Computed properties of Hf3Zr2C2N3 (Cm)

The starting structure is that of HfN (Fm-3m), with 2/5 of the N replaced by C and 2/5 of the Hf replaced by Zr in one ordered arrangement.

Method
VASP relaxed the cell in PBE, with PBE PAW potentials (C, N, Zr_sv, Hf_pv), a 520 eV cutoff, Gaussian smearing of 0.1 eV. A copy was also relaxed with the machine-learned potential PET-OMAD-S.

Computing times, on virtual CPUs of a shared server
Method | k-points | One run
PBE (VASP) | 10×10×10 | 2.9 min on 8 CPUs
LAK (VASP) | 10×10×10 | 4.6 min on 16 CPUs
PET-OMAD-S | n/a | under 1 s on 1 CPU
One run is the wall time to compute the 10-atom cell from scratch, at fixed geometry with those k-points, plus any analysis of its bands, orbitals and charges, which differs between methods.

The density of states is a broadened average over interpolated bands, and can be 20% or more from the value at the Fermi level itself. The formation energy's elemental references include diamond-cubic C.

Structure
The crystal is monoclinic, Cm (No. 8), with a = 10.799 Å, b = 3.258 Å, c = 7.991 Å, β = 119.6°. Its sites are C 2a (0.0012, 0, 0.504), 2a (0.4001, 0, 0.098); N 2a (0.2006, 0, 0.308), 2a (0.7990, 0, 0.699), 2a (0.5992, 0, 0.891); Zr 2a (0.0010, 0, 0.004), 2a (0.8010, 0, 0.199); Hf 2a (0.5967, 0, 0.399), 2a (0.4003, 0, 0.597), 2a (0.2008, 0, 0.801).

Stability
At 0 K, PET-OMAD-S finds no imaginary vibration in a supercell of 80 atoms.

Properties
Method | Formation energy (eV/atom) | Volume per atom (Å³) | Bulk modulus (GPa) | Density of states at E_F (states/eV per atom)
PBE | −1.505 | 12.23 | n/a | 0.24
PET-OMAD-S | −1.635 | 11.90 | 237 | n/a

It has no band gap in PBE, and the states at the Fermi level are mainly Hf d and Zr d.